Relaxed structures from a DFT study of interstitial Mg in GeSe2 (I-42d)

They can include metastable forms and reference structures, such as a clean host or a free molecule. Learned potentials proposed many of the starting structures, and made any amorphous part.

A periodic cell (Ge16MgSe32, charge +1, atomic moments summing to 0.6 μB), relaxed in r2SCAN+rVV10:
49
Lattice="-11.5864 0 0 0 -11.5864 0 -5.7932 -5.7932 9.6418" pbc="T T T"
Se -4.653 -9.919 0.931
Se -1.145 -1.624 0.938
Se -7.276 -7.157 1.143
Se -10.002 -10.151 1.239
Se -1.387 -7.247 1.216
Se -10.098 -4.382 1.162
Se -4.422 -4.286 1.234
Se -7.398 -1.412 1.23
Mg -2.849 -11.511 1.795
Ge -11.463 -8.638 2.441
Ge -5.911 -8.547 2.461
Ge -11.474 -2.988 2.47
Ge -5.923 -2.888 2.492
Se -4.297 -7.209 3.538
Se -4.272 -12.841 3.562
Se -13.053 -10.208 3.575
Se -9.986 -7.1 3.589
Se -7.442 -4.457 3.592
Se -13.088 -4.308 3.558
Se -10.154 -13.075 3.695
Se -7.219 -10.047 3.697
Ge -14.429 -14.344 4.759
Ge -2.957 -8.738 4.758
Ge -8.674 -8.575 4.881
Ge -8.716 -2.971 4.883
Se -13.034 -7.255 5.839
Se -4.346 -4.263 5.839
Se -7.257 -13.082 6.027
Se -10.11 -10.078 6.013
Se -12.998 -13.009 6.075
Se -4.364 -10.104 6.063
Se -7.237 -7.21 6.188
Se -10.173 -4.323 6.184
Ge -14.487 -5.763 6.992
Ge -14.472 -11.555 7.232
Ge -8.681 -11.573 7.195
Ge -8.72 -5.777 7.334
Se -15.889 -7.199 8.225
Se -13.102 -15.929 8.261
Se -15.923 -13.015 8.404
Se -10.14 -12.98 8.399
Se -13.036 -10.089 8.403
Se -7.233 -10.149 8.402
Se -10.127 -7.215 8.632
Se -7.337 -15.946 8.711
Ge -17.154 -17.303 9.55
Ge -5.797 -11.594 9.612
Ge -11.572 -11.515 9.607
Ge -11.83 -5.838 9.561

A periodic cell (Ge16MgSe32, charge +2), relaxed in HSE06:
49
Lattice="-11.5864 0 0 0 -11.5864 0 -5.7932 -5.7932 9.6418" pbc="T T T"
Se -1.37 -7.385 0.992
Se -4.421 -4.206 0.976
Se -4.371 -10.107 1.13
Se -1.419 -1.483 1.139
Se -7.222 -1.432 1.138
Se -10.155 -10.168 1.156
Se -7.254 -7.176 1.183
Se -10.124 -4.423 1.207
Ge -5.86 -8.715 2.296
Ge -11.513 -2.867 2.309
Ge -11.563 -8.771 2.416
Mg -2.887 -5.785 2.367
Ge -5.818 -2.825 2.401
Se -4.277 -13.026 3.522
Se -13.1 -10.158 3.54
Se -10.108 -13.048 3.559
Se -7.256 -10.111 3.563
Se -10.168 -7.282 3.577
Se -7.207 -4.305 3.577
Se -4.474 -7.331 3.728
Se -12.891 -4.254 3.747
Ge -2.938 -14.44 4.843
Ge -14.452 -8.74 4.843
Ge -8.706 -8.698 4.793
Ge -8.664 -2.881 4.789
Se -13.039 -7.213 5.935
Se -4.349 -4.388 5.93
Se -13.045 -13.029 5.998
Se -7.231 -13.026 5.99
Se -10.129 -10.156 5.987
Se -4.349 -10.156 5.994
Se -7.269 -7.264 5.984
Se -10.095 -4.326 5.978
Ge -14.483 -11.581 7.184
Ge -8.682 -11.59 7.17
Ge -14.488 -5.798 7.182
Ge -8.685 -5.794 7.169
Se -7.217 -15.972 8.364
Se -13.05 -15.936 8.359
Se -15.904 -13.02 8.393
Se -10.096 -13.028 8.424
Se -13.035 -10.138 8.361
Se -7.271 -10.146 8.425
Se -15.92 -7.239 8.376
Se -10.152 -7.195 8.369
Ge -11.626 -11.619 9.52
Ge -5.753 -11.554 9.538
Ge -11.595 -5.769 9.564
Ge -5.788 -5.815 9.572

A periodic cell (Ge16MgSe32, charge +1, net moment 1 μB), relaxed in HSE06:
49
Lattice="-11.5864 0 0 0 -11.5864 0 -5.7932 -5.7932 9.6418" pbc="T T T"
Ge -11.548 -5.79 0.032
Ge -11.507 -11.497 0.197
Se -4.35 -10.223 0.977
Se -7.18 -7.265 1.072
Se -4.354 -4.302 1.138
Se -10.089 -4.36 1.23
Se -7.255 -1.408 1.239
Se -1.392 -7.185 1.304
Se -1.392 -1.435 1.308
Se -10.047 -10.163 1.49
Ge -5.755 -8.758 2.214
Ge -11.505 -2.908 2.434
Ge -5.787 -2.886 2.352
Ge -11.561 -8.654 2.473
Se -4.325 -7.327 3.429
Se -7.187 -10.097 3.524
Se -4.268 -13.114 3.56
Se -10.007 -7.217 3.632
Se -7.209 -4.309 3.595
Se -10.116 -13.054 3.68
Se -12.95 -10.114 3.697
Se -12.977 -4.375 3.658
Ge -3.042 -8.808 4.706
Ge -8.573 -14.421 4.823
Ge -8.475 -8.638 4.882
Ge -14.499 -2.943 4.864
Mg -11.417 -5.9 5.449
Se -4.417 -4.407 5.934
Se -13.075 -13.079 6.047
Se -7.138 -12.965 5.997
Se -4.406 -10.231 5.988
Se -9.974 -10.097 5.976
Se -7.084 -7.183 6.037
Se -13.335 -7.462 6.209
Se -9.791 -4.172 6.368
Ge -14.505 -11.605 7.231
Ge -8.593 -11.556 7.225
Ge -14.651 -5.767 7.296
Ge -8.444 -5.877 7.589
Se -10.554 -7.281 7.984
Se -13.06 -15.945 8.291
Se -10.084 -12.966 8.387
Se -13.028 -10.148 8.366
Se -15.938 -13.037 8.458
Se -7.183 -10.138 8.479
Se -6.895 -15.769 8.554
Se -15.924 -7.198 8.627
Ge -11.669 -5.87 9.5
Ge -11.557 -11.554 9.568

A periodic cell (Ge16MgSe32), relaxed in HSE06:
49
Lattice="-11.5864 0 0 0 -11.5864 0 -5.7932 -5.7932 9.6418" pbc="T T T"
Ge -11.905 -11.518 0.597
Se -9.905 -9.446 0.909
Se -1.868 -1.93 1
Se -7.022 -1.624 1.011
Se -7.272 -7.301 1.062
Se -4.286 -4.327 1.113
Se -4.324 -10.177 1.199
Se -1.412 -7.181 1.182
Se -10.289 -4.353 1.235
Mg -9.003 -11.66 1.756
Ge -5.824 -8.709 2.293
Ge -11.906 -3.005 2.325
Ge -11.436 -8.499 2.376
Ge -5.68 -2.998 2.461
Se -12.931 -10.059 3.396
Se -7.328 -4.366 3.445
Se -10.333 -13.096 3.542
Se -4.371 -7.291 3.496
Se -7.256 -10.124 3.602
Se -4.386 -13.148 3.776
Se -10.195 -7.121 3.84
Se -13.016 -4.443 3.838
Ge -2.841 -8.682 4.674
Ge -8.714 -2.91 4.7
Ge -8.715 -8.651 4.829
Ge -14.518 -3.015 4.959
Se -7.298 -13.007 5.836
Se -4.275 -10.132 5.848
Se -10.142 -10.154 5.962
Se -13.151 -7.252 6.04
Se -7.207 -7.27 6.005
Se -10.077 -4.358 5.964
Se -13.083 -13.08 6.059
Se -4.403 -4.363 6.228
Ge -8.722 -11.634 7.141
Ge -14.478 -11.525 7.159
Ge -8.592 -5.754 7.199
Ge -14.591 -5.88 7.398
Se -16.001 -12.914 8.276
Se -7.287 -10.16 8.27
Se -10.106 -7.224 8.278
Se -13.012 -15.993 8.422
Se -10.137 -13.036 8.401
Se -13.018 -10.148 8.402
Se -7.23 -15.982 8.489
Se -15.863 -7.057 8.976
Ge -5.852 -11.535 9.549
Ge -11.469 -5.785 9.529
Ge -11.576 -11.593 9.619

A periodic cell (Ge16MgSe32, charge +1, net moment 1 μB), relaxed in HSE06:
49
Lattice="-11.5864 0 0 0 -11.5864 0 -5.7932 -5.7932 9.6418" pbc="T T T"
Ge -5.839 -5.84 0.096
Se -1.369 -7.357 1.023
Se -4.189 -3.976 0.966
Se -10.156 -10.124 1.14
Se -4.408 -10.123 1.149
Se -7.465 -7.463 1.063
Se -1.435 -1.499 1.122
Se -7.169 -1.438 1.147
Se -10.16 -4.42 1.204
Ge -5.979 -8.763 2.271
Ge -11.529 -2.861 2.323
Ge -11.56 -8.754 2.433
Mg -2.919 -5.719 2.362
Ge -5.687 -2.799 2.374
Se -10.078 -13.039 3.52
Se -13.119 -10.154 3.509
Se -7.146 -4.303 3.474
Se -10.187 -7.279 3.636
Se -4.52 -7.332 3.643
Se -4.316 -12.962 3.663
Se -7.241 -10.175 3.663
Se -12.888 -4.236 3.783
Ge -8.608 -2.896 4.707
Ge -8.722 -8.737 4.81
Ge -2.911 -8.727 4.783
Ge -14.513 -14.402 4.883
Se -7.224 -13.022 5.929
Se -13.075 -7.214 5.88
Se -4.34 -4.376 5.943
Se -10.041 -4.327 5.911
Se -10.139 -10.161 6.038
Se -4.328 -10.153 5.995
Se -7.283 -7.274 5.977
Se -13.026 -13.03 6.063
Ge -8.719 -11.663 7.182
Ge -14.437 -11.53 7.23
Ge -14.497 -5.818 7.173
Ge -8.668 -5.78 7.159
Se -13.056 -15.95 8.328
Se -10.166 -7.184 8.307
Se -7.219 -15.958 8.378
Se -15.902 -13.006 8.364
Se -10.116 -13.045 8.44
Se -7.265 -10.178 8.36
Se -13.002 -10.133 8.415
Se -15.92 -7.244 8.396
Ge -5.761 -11.557 9.515
Ge -11.592 -5.77 9.543
Ge -5.789 -5.808 9.587

A periodic cell (Ge16MgSe32, charge +2), relaxed in DD-RSH-CAM:
49
Lattice="-11.5864 0 0 0 -11.5864 0 -5.7932 -5.7932 9.6418" pbc="T T T"
Se -1.365 -7.379 0.997
Se -4.425 -4.211 0.985
Se -4.379 -10.106 1.131
Se -1.414 -1.483 1.137
Se -7.219 -1.431 1.135
Se -10.165 -10.167 1.157
Se -7.247 -7.175 1.181
Se -10.133 -4.423 1.207
Ge -5.862 -8.714 2.299
Ge -11.514 -2.866 2.31
Ge -11.563 -8.768 2.419
Mg -2.888 -5.787 2.368
Ge -5.819 -2.823 2.399
Se -4.277 -13.033 3.523
Se -13.099 -10.155 3.539
Se -10.109 -13.053 3.561
Se -7.254 -10.112 3.563
Se -10.168 -7.282 3.579
Se -7.205 -4.301 3.576
Se -4.47 -7.333 3.724
Se -12.895 -4.252 3.741
Ge -2.935 -14.44 4.844
Ge -14.452 -8.74 4.84
Ge -8.705 -8.698 4.788
Ge -8.663 -2.883 4.788
Se -13.048 -7.214 5.938
Se -4.343 -4.387 5.93
Se -13.049 -13.028 6
Se -7.237 -13.026 5.992
Se -10.123 -10.154 5.985
Se -4.343 -10.154 5.992
Se -7.279 -7.262 5.983
Se -10.09 -4.328 5.974
Ge -14.484 -11.581 7.185
Ge -8.682 -11.589 7.17
Ge -14.488 -5.797 7.184
Ge -8.685 -5.792 7.173
Se -7.218 -15.974 8.368
Se -13.048 -15.941 8.361
Se -15.903 -13.02 8.39
Se -10.096 -13.023 8.424
Se -7.269 -10.151 8.424
Se -13.035 -10.141 8.359
Se -15.918 -7.238 8.374
Se -10.149 -7.194 8.371
Ge -11.625 -11.617 9.518
Ge -5.752 -11.556 9.534
Ge -11.593 -5.77 9.564
Ge -5.787 -5.816 9.569

A periodic cell (Ge16MgSe32, charge +1, net moment 1 μB), relaxed in DD-RSH-CAM:
49
Lattice="-11.5864 0 0 0 -11.5864 0 -5.7932 -5.7932 9.6418" pbc="T T T"
Ge -11.547 -5.79 0.03
Ge -11.505 -11.496 0.195
Se -4.355 -10.224 0.979
Se -7.179 -7.264 1.072
Se -4.364 -4.303 1.14
Se -10.097 -4.359 1.233
Se -7.248 -1.408 1.238
Se -1.385 -7.186 1.302
Se -1.389 -1.433 1.304
Se -10.051 -10.161 1.488
Ge -5.756 -8.756 2.213
Ge -11.507 -2.904 2.433
Ge -5.788 -2.885 2.357
Ge -11.56 -8.655 2.472
Se -4.324 -7.332 3.429
Se -7.188 -10.089 3.523
Se -4.267 -13.114 3.559
Se -10.012 -7.222 3.638
Se -7.209 -4.311 3.594
Se -10.114 -13.062 3.685
Se -12.95 -10.109 3.697
Se -12.972 -4.368 3.663
Ge -3.038 -8.805 4.707
Ge -8.57 -14.426 4.824
Ge -8.477 -8.638 4.883
Ge -14.499 -2.942 4.861
Mg -11.417 -5.901 5.447
Se -4.41 -4.408 5.932
Se -13.081 -13.08 6.048
Se -7.145 -12.967 6
Se -4.401 -10.228 5.986
Se -9.971 -10.098 5.977
Se -7.095 -7.18 6.039
Se -13.336 -7.455 6.205
Se -9.789 -4.18 6.362
Ge -14.506 -11.604 7.23
Ge -8.592 -11.554 7.227
Ge -14.653 -5.769 7.297
Ge -8.445 -5.875 7.595
Se -10.554 -7.277 7.982
Se -13.063 -15.952 8.293
Se -10.083 -12.962 8.384
Se -13.025 -10.156 8.364
Se -6.891 -15.772 8.55
Se -15.934 -13.032 8.458
Se -7.183 -10.139 8.482
Se -15.924 -7.196 8.628
Ge -11.667 -5.871 9.499
Ge -11.556 -11.557 9.567

A periodic cell (Ge16MgSe32), relaxed in DD-RSH-CAM:
49
Lattice="-11.5864 0 0 0 -11.5864 0 -5.7932 -5.7932 9.6418" pbc="T T T"
Ge -11.916 -11.525 0.602
Se -9.908 -9.444 0.92
Se -1.859 -1.931 0.999
Se -7.017 -1.615 1.023
Se -7.26 -7.292 1.071
Se -4.295 -4.339 1.121
Se -4.335 -10.181 1.21
Se -1.41 -7.177 1.177
Se -10.286 -4.36 1.235
Mg -9.016 -11.663 1.748
Ge -5.82 -8.703 2.302
Ge -11.903 -3.011 2.323
Ge -11.437 -8.494 2.375
Ge -5.685 -3.005 2.462
Se -12.924 -10.055 3.4
Se -10.336 -13.105 3.54
Se -4.367 -7.283 3.499
Se -7.333 -4.365 3.451
Se -7.26 -10.117 3.6
Se -4.381 -13.158 3.764
Se -10.198 -7.123 3.843
Se -13.024 -4.44 3.831
Ge -2.84 -8.68 4.671
Ge -8.721 -2.914 4.705
Ge -8.71 -8.643 4.829
Ge -14.52 -3.017 4.957
Se -7.305 -13.015 5.835
Se -4.267 -10.125 5.851
Se -10.133 -10.151 5.956
Se -7.206 -7.266 6.012
Se -10.08 -4.354 5.975
Se -13.086 -13.08 6.052
Se -13.164 -7.26 6.054
Se -4.398 -4.37 6.223
Ge -8.721 -11.633 7.133
Ge -14.475 -11.525 7.152
Ge -8.591 -5.749 7.199
Ge -14.594 -5.877 7.403
Se -16 -12.908 8.266
Se -7.279 -10.173 8.262
Se -10.11 -7.213 8.275
Se -13.007 -15.992 8.418
Se -10.133 -13.031 8.394
Se -13.016 -10.151 8.395
Se -7.223 -15.991 8.49
Se -15.871 -7.053 8.974
Ge -5.846 -11.538 9.546
Ge -11.47 -5.782 9.531
Ge -11.575 -11.593 9.609

A periodic cell (Ge16MgSe32, charge +1, net moment 1 μB), relaxed in DD-RSH-CAM:
49
Lattice="-11.5864 0 0 0 -11.5864 0 -5.7932 -5.7932 9.6418" pbc="T T T"
Ge -5.84 -5.839 0.11
Se -1.376 -7.347 1.026
Se -4.183 -3.973 0.968
Se -10.162 -10.121 1.142
Se -7.463 -7.479 1.051
Se -1.433 -1.495 1.117
Se -7.158 -1.438 1.149
Se -4.414 -10.128 1.155
Se -10.158 -4.42 1.205
Ge -5.98 -8.764 2.273
Ge -11.534 -2.865 2.314
Ge -11.567 -8.748 2.428
Mg -2.925 -5.716 2.36
Ge -5.678 -2.797 2.378
Se -10.08 -13.057 3.517
Se -13.122 -10.15 3.503
Se -7.14 -4.303 3.469
Se -10.184 -7.293 3.635
Se -4.516 -7.335 3.637
Se -4.315 -12.959 3.669
Se -7.237 -10.176 3.668
Se -12.896 -4.233 3.771
Ge -8.602 -2.9 4.705
Ge -8.717 -8.738 4.814
Ge -2.911 -8.726 4.781
Ge -14.511 -14.402 4.88
Se -7.237 -13.019 5.937
Se -13.081 -7.213 5.881
Se -4.332 -4.377 5.938
Se -10.041 -4.322 5.907
Se -10.142 -10.158 6.034
Se -4.323 -10.152 5.995
Se -7.283 -7.272 5.979
Se -13.03 -13.032 6.066
Ge -8.727 -11.656 7.186
Ge -14.434 -11.529 7.231
Ge -14.497 -5.817 7.174
Ge -8.669 -5.777 7.153
Se -13.052 -15.955 8.325
Se -10.164 -7.18 8.303
Se -7.22 -15.964 8.379
Se -15.903 -12.998 8.364
Se -7.267 -10.185 8.366
Se -13 -10.14 8.424
Se -15.919 -7.242 8.394
Se -10.119 -13.036 8.452
Ge -5.761 -11.558 9.521
Ge -11.589 -5.771 9.541
Ge -5.786 -5.808 9.586

A periodic cell (Ge16MgSe32, charge +1, net moment 1 μB), relaxed in HSE06:
49
Lattice="-11.5864 0 0 0 -11.5864 0 -5.7932 -5.7932 9.6418" pbc="T T T"
Ge -11.632 -11.63 0.106
Se -9.98 -9.764 0.968
Se -7.175 -1.566 1.011
Se -7.23 -7.288 1.109
Se -4.363 -4.323 1.14
Se -1.67 -1.676 1.056
Se -4.357 -10.209 1.199
Se -1.369 -7.231 1.15
Se -10.205 -4.335 1.159
Ge -5.74 -8.656 2.308
Ge -11.775 -2.97 2.273
Mg -8.715 -11.512 2.363
Ge -11.475 -8.589 2.381
Ge -5.777 -2.956 2.425
Se -12.934 -10.101 3.47
Se -4.29 -7.263 3.518
Se -7.325 -4.362 3.505
Se -10.314 -13.129 3.647
Se -4.394 -13.093 3.641
Se -10.11 -7.16 3.671
Se -13.029 -4.388 3.667
Se -7.091 -10.026 3.779
Ge -14.394 -8.691 4.705
Ge -8.702 -2.937 4.783
Ge -2.918 -2.946 4.816
Ge -8.718 -8.609 4.878
Se -7.287 -13.007 5.882
Se -10.132 -10.169 5.936
Se -4.247 -10.113 5.906
Se -13.026 -7.225 5.936
Se -13.068 -13.065 5.979
Se -10.123 -4.358 5.993
Se -4.348 -4.365 6.034
Se -7.238 -7.237 6.065
Ge -14.461 -11.571 7.149
Ge -8.706 -11.61 7.171
Ge -14.519 -5.865 7.186
Ge -8.641 -5.731 7.229
Se -15.957 -12.971 8.301
Se -7.261 -10.165 8.326
Se -13.061 -15.974 8.366
Se -7.212 -15.928 8.426
Se -10.122 -13.04 8.397
Se -13.016 -10.172 8.381
Se -15.911 -7.247 8.449
Se -10.109 -7.202 8.366
Ge -5.796 -11.565 9.544
Ge -11.557 -5.762 9.524
Ge -11.576 -11.599 9.586

A periodic cell (Ge16MgSe32, charge +1, net moment 1 μB), relaxed in DD-RSH-CAM:
49
Lattice="-11.5864 0 0 0 -11.5864 0 -5.7932 -5.7932 9.6418" pbc="T T T"
Ge -11.638 -11.63 0.118
Se -9.98 -9.763 0.97
Se -1.667 -1.688 1.049
Se -7.171 -1.563 1.015
Se -7.226 -7.288 1.108
Se -1.367 -7.231 1.149
Se -4.366 -4.323 1.136
Se -4.361 -10.209 1.194
Se -10.204 -4.339 1.159
Ge -5.739 -8.656 2.306
Ge -11.773 -2.974 2.273
Mg -8.717 -11.51 2.361
Ge -11.471 -8.585 2.38
Ge -5.776 -2.958 2.424
Se -12.931 -10.093 3.472
Se -4.289 -7.264 3.515
Se -7.326 -4.358 3.506
Se -10.312 -13.132 3.642
Se -4.392 -13.096 3.638
Se -10.11 -7.162 3.676
Se -13.027 -4.384 3.671
Se -7.096 -10.019 3.774
Ge -14.396 -8.69 4.705
Ge -8.704 -2.938 4.784
Ge -2.921 -2.947 4.817
Ge -8.716 -8.607 4.882
Se -7.288 -13.011 5.879
Se -10.127 -10.169 5.936
Se -4.245 -10.115 5.904
Se -13.031 -7.226 5.94
Se -13.071 -13.065 5.975
Se -10.12 -4.359 5.998
Se -4.349 -4.365 6.036
Se -7.236 -7.237 6.067
Ge -14.461 -11.571 7.146
Ge -8.703 -11.611 7.168
Ge -14.524 -5.866 7.188
Ge -8.639 -5.733 7.231
Se -15.956 -12.967 8.301
Se -7.259 -10.17 8.325
Se -13.061 -15.977 8.362
Se -7.211 -15.934 8.431
Se -10.122 -13.032 8.397
Se -13.016 -10.174 8.378
Se -10.111 -7.201 8.364
Se -15.917 -7.237 8.459
Ge -5.795 -11.565 9.544
Ge -11.558 -5.763 9.522
Ge -11.578 -11.598 9.585

A periodic cell (Ge16MgSe32, charge +1, atomic moments summing to 0.6 μB), relaxed in r2SCAN+rVV10:
49
Lattice="-11.5864 0 0 0 -11.5864 0 -5.7932 -5.7932 9.6418" pbc="T T T"
Ge -11.591 -5.732 0.015
Ge -5.771 -5.766 0.06
Se -4.401 -10.088 0.979
Se -7.223 -1.37 1.148
Se -10.175 -10.064 1.15
Se -1.494 -7.199 1.242
Se -4.326 -4.204 1.221
Se -1.439 -1.42 1.192
Se -7.247 -7.167 1.278
Se -10.151 -4.363 1.274
Ge -5.91 -8.837 2.277
Ge -11.614 -8.713 2.449
Ge -11.521 -2.777 2.403
Ge -5.765 -2.683 2.471
Mg -2.994 -5.617 3.026
Se -13.076 -10.22 3.54
Se -10.06 -12.928 3.584
Se -4.281 -12.875 3.606
Se -7.303 -10.21 3.595
Se -10.171 -7.268 3.638
Se -7.22 -4.199 3.566
Se -4.553 -7.534 3.777
Se -12.85 -3.995 3.962
Ge -8.665 -14.386 4.835
Ge -8.695 -8.709 4.823
Ge -14.466 -8.869 4.884
Ge -14.564 -14.226 5.178
Se -4.417 -4.737 5.593
Se -13.054 -7.293 5.915
Se -7.245 -7.199 5.945
Se -10.155 -10.147 6.029
Se -10.098 -4.273 6.01
Se -7.217 -12.99 6.085
Se -12.872 -12.68 6.126
Se -4.339 -10.141 6.201
Ge -14.57 -5.873 7.102
Ge -8.665 -5.756 7.171
Ge -8.688 -11.543 7.25
Ge -14.398 -11.484 7.41
Se -13.131 -15.937 8.238
Se -10.163 -7.21 8.303
Se -7.215 -15.934 8.405
Se -7.233 -10.089 8.443
Se -15.881 -12.993 8.528
Se -10.082 -12.978 8.53
Se -15.922 -7.27 8.464
Se -13.024 -10.02 8.674
Ge -11.64 -5.767 9.456
Ge -5.783 -5.788 9.608

A periodic cell (Ge16MgSe32, charge +1, atomic moments summing to 0.7 μB), relaxed in r2SCAN+rVV10:
49
Lattice="-11.5864 0 0 0 -11.5864 0 -5.7932 -5.7932 9.6418" pbc="T T T"
Ge -5.777 -5.8 0.004
Se -10.494 -9.964 0.864
Se -6.937 -1.652 1.053
Se -7.225 -7.275 1.177
Se -1.562 -7.19 1.205
Se -4.281 -4.427 1.247
Se -10.292 -4.319 1.249
Se -1.635 -1.399 1.212
Se -4.259 -10.171 1.294
Mg -8.865 -11.685 1.798
Ge -11.811 -2.862 2.345
Ge -5.776 -8.716 2.374
Ge -11.719 -8.635 2.414
Ge -5.643 -3.01 2.551
Se -10.147 -7.253 3.536
Se -10.28 -13.011 3.597
Se -7.293 -10.177 3.577
Se -7.307 -4.34 3.565
Se -13.057 -10.132 3.654
Se -4.412 -7.28 3.664
Se -13.097 -4.335 3.686
Se -4.374 -13.097 3.824
Ge -8.761 -8.685 4.796
Ge -8.725 -2.871 4.768
Ge -14.494 -8.676 4.863
Ge -14.511 -14.552 5.007
Se -10.26 -4.337 5.79
Se -7.284 -7.201 5.917
Se -7.308 -12.983 5.951
Se -10.188 -10.12 6.018
Se -13.016 -7.219 5.993
Se -13.068 -13.069 6.148
Se -4.341 -10.114 6.069
Se -4.343 -4.436 6.235
Ge -8.787 -5.711 7.047
Ge -8.744 -11.576 7.216
Ge -14.504 -11.562 7.29
Ge -14.398 -5.869 7.37
Se -7.592 -15.772 8.316
Se -10.145 -7.234 8.254
Se -10.157 -13.046 8.416
Se -7.295 -10.119 8.388
Se -12.963 -15.935 8.538
Se -15.974 -12.986 8.47
Se -13.031 -10.138 8.481
Se -15.502 -7.297 8.884
Ge -6.061 -5.886 9.286
Ge -5.89 -11.565 9.629
Ge -11.398 -5.766 9.581
